Relaxed structures: GeBi2Te4

In GeBi2Te4, every Bi atom was replaced by Ga or Sb. Each began in the structure of GeBi2Te4, and the atoms and the lattice relaxed within its symmetry.

GeBi2Te4 (I-4m2), unstable to distortion according to a learned potential, relaxed in PBEsol (GPAW):
{"group": "I-4m2", "cell": {"a": 6.125, "c": 12.034}, "sites": [["Bi", "2b", 0, 0, 0.5], ["Bi", "2d", 0, 0.5, 0.75], ["Ge", "2a", 0, 0, 0], ["Te", "4e", 0, 0, 0.2416], ["Te", "4f", 0, 0.5, 0.0101]]}

GeGa2Te4 (I-4m2), unstable to distortion according to a learned potential, relaxed in PBEsol (GPAW):
{"group": "I-4m2", "cell": {"a": 5.739, "c": 11.229}, "sites": [["Ga", "2b", 0, 0, 0.5], ["Ga", "2d", 0, 0.5, 0.75], ["Ge", "2a", 0, 0, 0], ["Te", "4e", 0, 0, 0.2527], ["Te", "4f", 0, 0.5, 0.5033]]}

GeSb2Te4 (I-4m2), unstable to distortion according to a learned potential, relaxed in PBEsol (GPAW):
{"group": "I-4m2", "cell": {"a": 6.002, "c": 11.856}, "sites": [["Ge", "2a", 0, 0, 0], ["Sb", "2b", 0, 0, 0.5], ["Sb", "2d", 0, 0.5, 0.75], ["Te", "4e", 0, 0, 0.2454], ["Te", "4f", 0, 0.5, 0.0071]]}
